Relaxed structures: TiGe2

In TiGe2, every Ti atom was replaced by Zr, Hf or Ta. Each began in the structure of TiGe2, and the atoms and the lattice relaxed within its symmetry.

ZrGe2 (Fddd), relaxed in PBEsol (GPAW):
{"group": "Fddd", "origin": 2, "cell": {"a": 5.219, "b": 8.869, "c": 9.118}, "sites": [["Ge", "16f", 0.125, 0.2878, 0.125], ["Zr", "8b", 0.125, 0.125, 0.625]]}

HfGe2 (Fddd), relaxed in PBEsol (GPAW):
{"group": "Fddd", "origin": 2, "cell": {"a": 5.187, "b": 8.815, "c": 9.068}, "sites": [["Ge", "16f", 0.125, 0.2874, 0.125], ["Hf", "8b", 0.125, 0.125, 0.625]]}

TaGe2 (Fddd), relaxed in PBEsol (GPAW):
{"group": "Fddd", "origin": 2, "cell": {"a": 4.971, "b": 8.683, "c": 8.867}, "sites": [["Ge", "16f", 0.125, 0.2839, 0.125], ["Ta", "8b", 0.125, 0.125, 0.625]]}

ZrGe2 (Fddd), held on the lattice of TiGe2, relaxed in PBEsol (GPAW):
{"group": "Fddd", "origin": 2, "cell": {"a": 5.002, "b": 8.525, "c": 8.727}, "sites": [["Ge", "16f", 0.125, 0.2871, 0.125], ["Zr", "8b", 0.125, 0.125, 0.625]]}
